Relaxed structures: Y2ScInN4

Biaxial strain was applied to Y2ScInN4 in the (10-10) plane. Positive strain is tensile. The atoms and the rest of the lattice relaxed, so that the only stress is the imposed one.

Y2ScInN4 (R-3m), +1% biaxial strain in the (10-10) plane, relaxed in PBE (VASP):
{"group": "C2/m", "cell": {"a": 5.836, "b": 3.423, "c": 11.138, "beta": 100.37}, "sites": [["In", "2d", 0, 0.5, 0.5], ["N", "4i", 0.1275, 0, 0.375], ["N", "4i", 0.1279, 0.5, 0.8819], ["Sc", "2a", 0, 0, 0], ["Y", "4i", 0.2495, 0, 0.7504]]}

Y2ScInN4 (R-3m), +2% biaxial strain in the (10-10) plane, relaxed in PBE (VASP):
{"group": "C2/m", "cell": {"a": 5.803, "b": 3.457, "c": 11.257, "beta": 100.63}, "sites": [["In", "2d", 0, 0.5, 0.5], ["N", "4i", 0.1282, 0.5, 0.8819], ["N", "4i", 0.1307, 0, 0.3747], ["Sc", "2a", 0, 0, 0], ["Y", "4i", 0.2483, 0, 0.7505]]}

Y2ScInN4 (R-3m), +3% biaxial strain in the (10-10) plane, relaxed in PBE (VASP):
{"group": "C2/m", "cell": {"a": 5.772, "b": 3.491, "c": 11.38, "beta": 101.02}, "sites": [["In", "2d", 0, 0.5, 0.5], ["N", "4i", 0.1282, 0.5, 0.8818], ["N", "4i", 0.1347, 0, 0.3742], ["Sc", "2a", 0, 0, 0], ["Y", "4i", 0.2462, 0, 0.7507]]}

Y2ScInN4 (R-3m), +3% biaxial strain in the (10-10) plane, other dimensions held, relaxed in PBE (VASP):
{"group": "C2/m", "cell": {"a": 5.87, "b": 3.491, "c": 11.343, "beta": 99.93}, "sites": [["In", "2d", 0, 0.5, 0.5], ["N", "4i", 0.1277, 0, 0.3743], ["N", "4i", 0.1289, 0.5, 0.8816], ["Sc", "2a", 0, 0, 0], ["Y", "4i", 0.2494, 0.5, 0.2495]]}
